HfMo3N4 (C2/m)

The starting structure is that of MoN (P6_3/mmc), with 1/4 of the Mo replaced by Hf in one ordered arrangement.

PBE: plane-wave DFT (VASP), gave the structure
MACE-MPA-0: machine-learned potential, relaxed for itself

Computing times, on virtual CPUs of a shared server
Method | k-points | One run
PBE (VASP) | 13×8×13 | 2.9 min on 4 CPUs
MACE-MPA-0 | n/a | under 1 s on 1 CPU
One run is the wall time to compute the 8-atom cell from scratch, at fixed geometry with those k-points, plus any analysis of its bands, orbitals and charges, which differs between methods.

The density of states is a broadened average over interpolated bands, and can be 20% or more from the value at the Fermi level itself.

The crystal is monoclinic (C2/m). Its primitive cell in POSCAR format:
HfMo3N4
1.0
0 2.9415 0
-1.9836 0 4.6046
4.2474 -1.4707 4.6052
N Mo Hf
4 3 1
Direct
0.3697 0.2956 0.7394
0.125 0.214 0.25
0.875 0.786 0.75
0.6303 0.7044 0.2606
0.7492 0.2336 0.4984
0.5 0.5 0
0.2508 0.7664 0.5016
0 0 0

Property | Method and value
Formation energy (eV/atom) | PBE gives −0.677, MACE-MPA-0 gives −0.588
Volume per atom (Å³) | PBE gives 10.55, MACE-MPA-0 gives 10.64
Bulk modulus (GPa) | MACE-MPA-0 gives 331
Density of states at E_F (states/eV per atom) | PBE gives 0.37

It has no band gap in PBE, and the states at the Fermi level are mainly Mo d. Local-orbital PBEsol in the program SIESTA disagrees on the formation energy, giving −1.104 eV/atom.

At 0 K, MACE-MPA-0 finds no imaginary vibration in a supercell of 32 atoms.